Crystal record: ZrCoHg (P-62m)

ZrCoHg was modelled from ZrCoZn (P-62m) by replacing Zn by Hg.

Our DFT code relaxed the cell in PBEsol, with our DFT code's soft PAW datasets, plane waves to 420 eV, Gaussian smearing of 0.1 eV. That geometry also served for OFR2 (VASP). A copy was also relaxed with the hybrid HSE06 (our DFT code) and the machine-learned potential MACE-MPA-0.

Computing times, on virtual CPUs of a shared AMD EPYC server
Method | k-points | One run
PBEsol (our DFT code) | 5×5×9 | 99 s on 1 CPU
OFR2 (VASP) | 5×5×9 | not given
r2SCAN (our DFT code) | 5×5×9 | 88 s on 1 CPU
HSE06 (our DFT code) | 5×5×9 | 2.2 min on 12 CPUs
MACE-MPA-0 | n/a | under 1 s on 1 CPU
PBEsol+DMFT (w2dynamics) | 10×6×6 | not given
One run is the wall time to compute the 9-atom cell from scratch, at fixed geometry with those k-points, plus any analysis of its bands, orbitals and charges, which differs between methods. DMFT's k-points and times are for primitive cells, which can have fewer atoms, and one run covers its bands and all the iterations of its loop.

HSE06 tends to make a metal's bands too wide and its moments too large, so a GGA is often nearer to measurement. OFR2 is an orbital-free form of r2SCAN, made for metals, which takes the density's Laplacian in place of the kinetic energy density. The density of states is a broadened average over interpolated bands, and can be 20% or more from the value at the Fermi level itself. Bulk ZrCoHg was computed with parallel spins. At its relaxed geometry under PBEsol, one antiparallel start ends within 15 meV per magnetic atom, so the true order is left open.

Hexagonal, P-62m (No. 189), with a = 7.220 Å, c = 3.350 Å
Co 1a (0, 0, 0), 2d (1/3, 2/3, 1/2)
Hg 3g (0, 0.7284, 1/2)
Zr 3f (0, 0.3972, 0)

At 0 K, PBEsol finds no imaginary vibration at the zone centre, though r2SCAN in our DFT code finds it unstable, with imaginary vibration at the zone centre (down to 624i cm⁻¹).

Property | Method and value
Formation energy (eV/atom) | PBEsol gives −0.188, MACE-MPA-0 gives −0.107
Spin moment per atom (μB) | PBEsol gives 0.02, HSE06 gives 0.41, OFR2 gives 0.11
Volume per atom (Å³) | PBEsol gives 16.80, MACE-MPA-0 gives 17.59
Bulk modulus (GPa) | PBEsol gives 151, MACE-MPA-0 gives 134
Density of states within 0.4 eV of E_F (states/eV per atom) | PBEsol gives 0.98, HSE06 gives 0.68, OFR2 gives 0.95
Shear modulus (GPa) | PBEsol gives 27, MACE-MPA-0 gives 32

It has no band gap in PBEsol, and the states at the Fermi level are mainly Co d and Zr d. It has none in HSE06 either. With 7×7×12 k-points in place of 5×5×9, PBEsol gives a spin moment per atom of 0.05 μB. Dynamical mean-field theory (PBEsol+DMFT in w2dynamics; U = 7.3 eV and J = 0.88 eV on Co d) describes the paramagnet at 600 K. Such results depend on U and J. The paramagnet is a Fermi liquid. It has a mass enhancement of 1.4 and no large unscreened d moment.